Monoclinic Sr2Ca2MgCdAs2Sb2 from first principles

Sr2Ca2MgCdAs2Sb2 was derived from SrCaMgAsSb (Cmc21) by replacing 50% of the Mg by Cd in an ordered pattern.

HSE06: hybrid DFT (our DFT code), gave the structure
r2SCAN: meta-GGA DFT (our DFT code), relaxed for itself
PET-OMat-S: machine-learned potential, relaxed for itself
MS1: meta-GGA DFT (VASP), relaxed for itself

Computing times, on virtual CPUs of a shared AMD EPYC server
Method | k-points | One run
HSE06 (our DFT code) | 4×2×4 | 83 s on 2 CPUs
r2SCAN (our DFT code) | 6×4×6 | 3.1 min on 1 CPU
MS1 (VASP) | 6×4×6 | not given
LAK (VASP) | 6×4×6 | not given
DD-r2SCANH (VASP) | 3×2×3 | not given
PET-OMat-S | n/a | under 1 s on 1 CPU
One run is the wall time to compute the 10-atom cell from scratch, at fixed geometry with those k-points, plus any analysis of its bands, orbitals and charges, which differs between methods. One run of DD-r2SCANH (VASP) leaves out the run for its permittivity. Semilocal runs correct the energies, forces and stresses of HSE06 (our DFT code) for a coarse k-mesh, and a single run's time leaves them out.

Spin-orbit coupling is left out of the properties listed below, though the crystal holds Sb. MS1 is a meta-GGA “made simple”, with one fitted parameter. MS1 typically makes a semiconductor's gap 0.6 eV too narrow. The HSE06 k-mesh is coarse, which can put its gap about 0.05 eV off.

The crystal is monoclinic (Cm). Its primitive cell in extended XYZ format, in Å:
10
Lattice="4.5099 0 0 0 0.0081 7.6512 2.2549 -8.5942 -0.0091" pbc="T T T"
Cd 2.255 -1.636 5.307
Mg 4.51 -6.928 1.438
Ca 2.255 -7.999 6.563
Ca 4.51 -0.598 2.771
As 2.255 -5.704 0.747
As 4.51 -2.936 4.545
Sr 2.255 -4.964 3.813
Sr 4.51 -3.603 7.63
Sb 2.255 -1.12 0.547
Sb 4.51 -7.443 4.319

Property | HSE06 | r2SCAN | PET-OMat-S | MS1
Band gap (eV) | 1.45 | 1.23 | n/a | 1.09
Formation energy (eV/atom) | −1.084 | −1.148 | −0.942 | −0.998
Volume per atom (Å³) | 29.65 | 29.60 | 29.98 | 30.01
Bulk modulus (GPa) | n/a | n/a | 36 | n/a
Harmonic-mean electron mass (m_e) | n/a | n/a | n/a | 0.165
Harmonic-mean hole mass (m_e) | n/a | 0.40 | n/a | 0.39

In HSE06 the gap is direct. LDA in the program Quantum ESPRESSO disagrees on the band gap, giving 0.66 eV. Local-orbital LDA in the program SIESTA disagrees on the harmonic-mean electron mass, giving 0.267 m_e.

At 0 K, HSE06 finds no imaginary vibration at the zone centre.